Relaxed structures: Ni7Ge3Si

In Ni7Ge3Si, every Ni atom was replaced by Co, Pd or Pt. Each began in the structure of Ni7Ge3Si, and the atoms and the lattice relaxed within its symmetry.

Ni7Ge3Si (P-6m2), unstable to distortion according to a learned potential, relaxed in r2SCAN:
{"group": "P-6m2", "cell": {"a": 3.905, "c": 9.864}, "sites": [["Ge", "1a", 0, 0, 0], ["Ge", "2h", "1/3", "2/3", 0.2426], ["Ni", "1d", "1/3", "2/3", 0.5], ["Ni", "2g", 0, 0, 0.2527], ["Ni", "2i", "2/3", "1/3", 0.1219], ["Ni", "2i", "2/3", "1/3", 0.3768], ["Si", "1b", 0, 0, 0.5]]}

Ni7Ge3Si (P-6m2), unstable to distortion according to a learned potential, relaxed in HSE06:
{"group": "P-6m2", "cell": {"a": 3.888, "c": 9.911}, "sites": [["Ge", "1a", 0, 0, 0], ["Ge", "2h", "1/3", "2/3", 0.2421], ["Ni", "1d", "1/3", "2/3", 0.5], ["Ni", "2g", 0, 0, 0.2553], ["Ni", "2i", "2/3", "1/3", 0.1215], ["Ni", "2i", "2/3", "1/3", 0.3766], ["Si", "1b", 0, 0, 0.5]]}

Co7Ge3Si (P-6m2), spin-polarized, unstable to distortion according to a learned potential, relaxed in r2SCAN (doubtful):
{"group": "P-6m2", "cell": {"a": 3.921, "c": 9.84}, "sites": [["Co", "1d", "1/3", "2/3", 0.5], ["Co", "2g", 0, 0, 0.2391], ["Co", "2i", "2/3", "1/3", 0.1189], ["Co", "2i", "2/3", "1/3", 0.3752], ["Ge", "1a", 0, 0, 0], ["Ge", "2h", "1/3", "2/3", 0.2591], ["Si", "1b", 0, 0, 0.5]]}

Co7Ge3Si (P-6m2), spin-polarized, unstable to distortion according to a learned potential, relaxed in HSE06 (doubtful):
{"group": "P-6m2", "cell": {"a": 4.011, "c": 9.871}, "sites": [["Co", "1d", "1/3", "2/3", 0.5], ["Co", "2g", 0, 0, 0.2756], ["Co", "2i", "2/3", "1/3", 0.1184], ["Co", "2i", "2/3", "1/3", 0.3742], ["Ge", "1a", 0, 0, 0], ["Ge", "2h", "1/3", "2/3", 0.222], ["Si", "1b", 0, 0, 0.5]]}

Pd7Ge3Si (P-6m2), unstable to distortion according to a learned potential, relaxed in r2SCAN:
{"group": "P-6m2", "cell": {"a": 4.157, "c": 11.326}, "sites": [["Ge", "1a", 0, 0, 0], ["Ge", "2h", "1/3", "2/3", 0.2291], ["Pd", "1d", "1/3", "2/3", 0.5], ["Pd", "2g", 0, 0, 0.2606], ["Pd", "2i", "2/3", "1/3", 0.1175], ["Pd", "2i", "2/3", "1/3", 0.3769], ["Si", "1b", 0, 0, 0.5]]}

Pd7Ge3Si (P-6m2), unstable to distortion according to a learned potential, relaxed in HSE06:
{"group": "P-6m2", "cell": {"a": 4.141, "c": 11.35}, "sites": [["Ge", "1a", 0, 0, 0], ["Ge", "2h", "1/3", "2/3", 0.2341], ["Pd", "1d", "1/3", "2/3", 0.5], ["Pd", "2g", 0, 0, 0.2593], ["Pd", "2i", "2/3", "1/3", 0.117], ["Pd", "2i", "2/3", "1/3", 0.3759], ["Si", "1b", 0, 0, 0.5]]}

Pt7Ge3Si (P-6m2), unstable to distortion according to a learned potential, relaxed in r2SCAN (doubtful: it relaxed to a cell whose proportions differ from the given one's by over 8%):
{"group": "P-6m2", "cell": {"a": 4.01, "c": 12.74}, "sites": [["Ge", "1a", 0, 0, 0], ["Ge", "2h", "1/3", "2/3", 0.2041], ["Pt", "1d", "1/3", "2/3", 0.5], ["Pt", "2g", 0, 0, 0.2622], ["Pt", "2i", "2/3", "1/3", 0.107], ["Pt", "2i", "2/3", "1/3", 0.3808], ["Si", "1b", 0, 0, 0.5]]}

Pt7Ge3Si (P-6m2), unstable to distortion according to a learned potential, relaxed in HSE06:
{"group": "P-6m2", "cell": {"a": 4.068, "c": 12.121}, "sites": [["Ge", "1a", 0, 0, 0], ["Ge", "2h", "1/3", "2/3", 0.2116], ["Pt", "1d", "1/3", "2/3", 0.5], ["Pt", "2g", 0, 0, 0.2603], ["Pt", "2i", "2/3", "1/3", 0.111], ["Pt", "2i", "2/3", "1/3", 0.3777], ["Si", "1b", 0, 0, 0.5]]}

Pt7Ge3Si (P-6m2), held on the lattice of Ni7Ge3Si, relaxed in PBEsol:
{"group": "P-6m2", "cell": {"a": 3.9, "c": 9.817}, "sites": [["Ge", "1a", 0, 0, 0], ["Ge", "2h", "1/3", "2/3", 0.1906], ["Pt", "1d", "1/3", "2/3", 0.5], ["Pt", "2g", 0, 0, 0.2595], ["Pt", "2i", "2/3", "1/3", 0.12], ["Pt", "2i", "2/3", "1/3", 0.3751], ["Si", "1b", 0, 0, 0.5]]}

Pt7Ge3Si (P-6m2), held on the lattice of Ni7Ge3Si, relaxed in r2SCAN:
{"group": "P-6m2", "cell": {"a": 3.905, "c": 9.864}, "sites": [["Ge", "1a", 0, 0, 0], ["Ge", "2h", "1/3", "2/3", 0.1931], ["Pt", "1d", "1/3", "2/3", 0.5], ["Pt", "2g", 0, 0, 0.2593], ["Pt", "2i", "2/3", "1/3", 0.1197], ["Pt", "2i", "2/3", "1/3", 0.3752], ["Si", "1b", 0, 0, 0.5]]}

Pt7Ge3Si (P-6m2), held on the lattice of Ni7Ge3Si, relaxed in HSE06:
{"group": "P-6m2", "cell": {"a": 3.887, "c": 9.914}, "sites": [["Ge", "1a", 0, 0, 0], ["Ge", "2h", "1/3", "2/3", 0.1957], ["Pt", "1d", "1/3", "2/3", 0.5], ["Pt", "2g", 0, 0, 0.2589], ["Pt", "2i", "2/3", "1/3", 0.1193], ["Pt", "2i", "2/3", "1/3", 0.3752], ["Si", "1b", 0, 0, 0.5]]}
